Monoclinic K2Na2ThS4 from first principles

K2Na2ThS4 was built from K2Li2ThS4 (C2/m) by replacing Li by Na.

The geometry is from r2SCAN (500 eV cutoff) under symmetry constraints. Single-point runs followed with the hybrid HSE06. Values from PBEsol follow a separate relaxation.

Computing times, on virtual CPUs of a shared AMD EPYC server
Method | k-points | One run
r2SCAN | 6×4×6 | 75 s on 1 CPU
PBEsol | 6×4×6 | 52 s on 1 CPU
r2SCAN+D4+SOC | 6×4×6 | 1.9 min on 2 CPUs
HSE06 | 4×2×4 | 86 s on 1 CPU
One run is the wall time to compute the 9-atom cell from scratch, at fixed geometry with those k-points, plus any analysis of its bands, orbitals and charges, which differs between methods. Semilocal runs correct the energies, forces and stresses of HSE06 for a coarse k-mesh, and a single run's time leaves them out.

An atom moved by 1.4 Å as the cell relaxed, so its bonds may not be those that it was built with. The cell's proportions changed by 80% as it relaxed. Spin-orbit coupling is left out of the properties listed below, though the crystal holds Th. The formation energy's elemental references include the S8 molecule. The HSE06 k-mesh is coarse, which can put its gap about 0.05 eV off.

{"space_group": "C2/m (No. 12)", "abc_angstrom": [14.864, 4.315, 10.57], "angles": [90, 127, 90], "sites": [["Na", "4i", 0.35, 0, 0.6186], ["S", "4i", 0.2113, 0, 0.2898], ["S", "4i", 0.4334, 0, 0.105], ["K", "4i", 0.1803, 0, 0.7948], ["Th", "2a", 0, 0, 0]]}

K has 5 S at 3.13 to 3.28 Å; Na has 4 S at 2.74 to 2.78 Å; Th has 6 S at 2.77 to 2.86 Å.

Property | r2SCAN | HSE06 | PBEsol
Band gap (eV) | 3.09 | 3.56 | 2.64
Formation energy (eV/atom) | −1.729 | n/a | −1.483
Volume per atom (Å³) | 30.08 | n/a | 29.36
Mean static permittivity | 7.9 | n/a | 8.2
Bulk modulus (GPa) | n/a | n/a | 26
Long-wavelength refractive index | 1.86 | n/a | 1.95

In r2SCAN the gap is nearly direct; the valence edge is mainly S p; the conduction edge is mainly Th d.

At 0 K, r2SCAN finds no imaginary vibration at the zone centre.